Relaxed structures: AlBiO3

In AlBiO3, every Al atom was replaced by V, Mn or Co. Each began in the structure of AlBiO3, and the atoms and the lattice relaxed within its symmetry.

AlBiO3 (Pm-3m), unstable to distortion according to a learned potential, relaxed in AM05 (VASP):
{"group": "Pm-3m", "cell": {"a": 3.755}, "sites": [["Al", "1b", 0.5, 0.5, 0.5], ["Bi", "1a", 0, 0, 0], ["O", "3c", 0, 0.5, 0.5]]}

AlBiO3 (Pm-3m), unstable to distortion according to a learned potential, relaxed in SCAN (VASP):
{"group": "Pm-3m", "cell": {"a": 3.746}, "sites": [["Al", "1b", 0.5, 0.5, 0.5], ["Bi", "1a", 0, 0, 0], ["O", "3c", 0, 0.5, 0.5]]}

AlBiO3 (Pm-3m), unstable to distortion according to a learned potential, relaxed in SCAN+rVV10 (VASP):
{"group": "Pm-3m", "cell": {"a": 3.748}, "sites": [["Al", "1b", 0.5, 0.5, 0.5], ["Bi", "1a", 0, 0, 0], ["O", "3c", 0, 0.5, 0.5]]}

AlBiO3 (Pm-3m), unstable to distortion according to a learned potential, relaxed in LDA (CP2K):
{"group": "Pm-3m", "cell": {"a": 3.734}, "sites": [["Al", "1b", 0.5, 0.5, 0.5], ["Bi", "1a", 0, 0, 0], ["O", "3c", 0, 0.5, 0.5]]}

VBiO3 (Pm-3m), spin-polarized, not the ground state, unstable to distortion according to a learned potential, relaxed in r2SCAN (our DFT code):
{"group": "Pm-3m", "cell": {"a": 3.885}, "sites": [["Bi", "1a", 0, 0, 0], ["O", "3c", 0, 0.5, 0.5], ["V", "1b", 0.5, 0.5, 0.5]]}

VBiO3 (Pm-3m), spin-polarized, not the ground state, unstable to distortion according to a learned potential, relaxed in PBEsol (Quantum ESPRESSO):
{"group": "Pm-3m", "cell": {"a": 3.863}, "sites": [["Bi", "1a", 0, 0, 0], ["O", "3c", 0, 0.5, 0.5], ["V", "1b", 0.5, 0.5, 0.5]]}

VBiO3 (Pm-3m), spin-polarized, not the ground state, unstable to distortion according to a learned potential, relaxed in AM05 (VASP) (doubtful):
{"group": "Pm-3m", "cell": {"a": 3.847}, "sites": [["Bi", "1a", 0, 0, 0], ["O", "3c", 0, 0.5, 0.5], ["V", "1b", 0.5, 0.5, 0.5]]}

VBiO3 (Pm-3m), spin-polarized, not the ground state, unstable to distortion according to a learned potential, relaxed in SCAN (VASP):
{"group": "Pm-3m", "cell": {"a": 3.877}, "sites": [["Bi", "1a", 0, 0, 0], ["O", "3c", 0, 0.5, 0.5], ["V", "1b", 0.5, 0.5, 0.5]]}

VBiO3 (Pm-3m), spin-polarized, not the ground state, unstable to distortion according to a learned potential, relaxed in SCAN+rVV10 (VASP):
{"group": "Pm-3m", "cell": {"a": 3.879}, "sites": [["Bi", "1a", 0, 0, 0], ["O", "3c", 0, 0.5, 0.5], ["V", "1b", 0.5, 0.5, 0.5]]}

VBiO3 (Pm-3m), spin-polarized, not the ground state, unstable to distortion according to a learned potential, relaxed in LDA (CP2K) (doubtful):
{"group": "Pm-3m", "cell": {"a": 3.828}, "sites": [["Bi", "1a", 0, 0, 0], ["O", "3c", 0, 0.5, 0.5], ["V", "1b", 0.5, 0.5, 0.5]]}

MnBiO3 (Pm-3m), spin-polarized, unstable to distortion according to a learned potential, relaxed in AM05 (VASP):
{"group": "Pm-3m", "cell": {"a": 3.849}, "sites": [["Bi", "1a", 0, 0, 0], ["Mn", "1b", 0.5, 0.5, 0.5], ["O", "3c", 0, 0.5, 0.5]]}

MnBiO3 (Pm-3m), spin-polarized, unstable to distortion according to a learned potential, relaxed in SCAN (VASP):
{"group": "Pm-3m", "cell": {"a": 3.861}, "sites": [["Bi", "1a", 0, 0, 0], ["Mn", "1b", 0.5, 0.5, 0.5], ["O", "3c", 0, 0.5, 0.5]]}

MnBiO3 (Pm-3m), spin-polarized, unstable to distortion according to a learned potential, relaxed in SCAN+rVV10 (VASP):
{"group": "Pm-3m", "cell": {"a": 3.858}, "sites": [["Bi", "1a", 0, 0, 0], ["Mn", "1b", 0.5, 0.5, 0.5], ["O", "3c", 0, 0.5, 0.5]]}

MnBiO3 (Pm-3m), spin-polarized, unstable to distortion according to a learned potential, relaxed in LDA (CP2K):
{"group": "Pm-3m", "cell": {"a": 3.83}, "sites": [["Bi", "1a", 0, 0, 0], ["Mn", "1b", 0.5, 0.5, 0.5], ["O", "3c", 0, 0.5, 0.5]]}

CoBiO3 (Pm-3m), spin-polarized, unstable to distortion according to a learned potential, relaxed in r2SCAN (our DFT code):
{"group": "Pm-3m", "cell": {"a": 3.763}, "sites": [["Bi", "1a", 0, 0, 0], ["Co", "1b", 0.5, 0.5, 0.5], ["O", "3c", 0, 0.5, 0.5]]}

CoBiO3 (Pm-3m), spin-polarized, unstable to distortion according to a learned potential, relaxed in PBEsol (Quantum ESPRESSO) (doubtful):
{"group": "Pm-3m", "cell": {"a": 3.77}, "sites": [["Bi", "1a", 0, 0, 0], ["Co", "1b", 0.5, 0.5, 0.5], ["O", "3c", 0, 0.5, 0.5]]}

CoBiO3 (Pm-3m), spin-polarized, unstable to distortion according to a learned potential, relaxed in AM05 (VASP) (doubtful):
{"group": "Pm-3m", "cell": {"a": 3.768}, "sites": [["Bi", "1a", 0, 0, 0], ["Co", "1b", 0.5, 0.5, 0.5], ["O", "3c", 0, 0.5, 0.5]]}

CoBiO3 (Pm-3m), spin-polarized, unstable to distortion according to a learned potential, relaxed in SCAN (VASP):
{"group": "Pm-3m", "cell": {"a": 3.758}, "sites": [["Bi", "1a", 0, 0, 0], ["Co", "1b", 0.5, 0.5, 0.5], ["O", "3c", 0, 0.5, 0.5]]}

CoBiO3 (Pm-3m), spin-polarized, unstable to distortion according to a learned potential, relaxed in SCAN+rVV10 (VASP):
{"group": "Pm-3m", "cell": {"a": 3.756}, "sites": [["Bi", "1a", 0, 0, 0], ["Co", "1b", 0.5, 0.5, 0.5], ["O", "3c", 0, 0.5, 0.5]]}

CoBiO3 (Pm-3m), spin-polarized, unstable to distortion according to a learned potential, relaxed in LDA (CP2K) (doubtful):
{"group": "Pm-3m", "cell": {"a": 3.754}, "sites": [["Bi", "1a", 0, 0, 0], ["Co", "1b", 0.5, 0.5, 0.5], ["O", "3c", 0, 0.5, 0.5]]}

VBiO3 (Pm-3m), held on the lattice of AlBiO3, spin-polarized, relaxed in r2SCAN (our DFT code):
{"group": "Pm-3m", "cell": {"a": 3.757}, "sites": [["Bi", "1a", 0, 0, 0], ["O", "3c", 0, 0.5, 0.5], ["V", "1b", 0.5, 0.5, 0.5]]}

VBiO3 (Pm-3m), held on the lattice of AlBiO3, spin-polarized, relaxed in PBEsol (Quantum ESPRESSO) (doubtful):
{"group": "Pm-3m", "cell": {"a": 3.753}, "sites": [["Bi", "1a", 0, 0, 0], ["O", "3c", 0, 0.5, 0.5], ["V", "1b", 0.5, 0.5, 0.5]]}

VBiO3 (Pm-3m), held on the lattice of AlBiO3, spin-polarized, relaxed in AM05 (VASP) (doubtful):
{"group": "Pm-3m", "cell": {"a": 3.755}, "sites": [["Bi", "1a", 0, 0, 0], ["O", "3c", 0, 0.5, 0.5], ["V", "1b", 0.5, 0.5, 0.5]]}

VBiO3 (Pm-3m), held on the lattice of AlBiO3, spin-polarized, relaxed in SCAN (VASP):
{"group": "Pm-3m", "cell": {"a": 3.746}, "sites": [["Bi", "1a", 0, 0, 0], ["O", "3c", 0, 0.5, 0.5], ["V", "1b", 0.5, 0.5, 0.5]]}

VBiO3 (Pm-3m), held on the lattice of AlBiO3, spin-polarized, relaxed in SCAN+rVV10 (VASP):
{"group": "Pm-3m", "cell": {"a": 3.748}, "sites": [["Bi", "1a", 0, 0, 0], ["O", "3c", 0, 0.5, 0.5], ["V", "1b", 0.5, 0.5, 0.5]]}

VBiO3 (Pm-3m), held on the lattice of AlBiO3, spin-polarized, relaxed in LDA (CP2K) (doubtful):
{"group": "Pm-3m", "cell": {"a": 3.734}, "sites": [["Bi", "1a", 0, 0, 0], ["O", "3c", 0, 0.5, 0.5], ["V", "1b", 0.5, 0.5, 0.5]]}
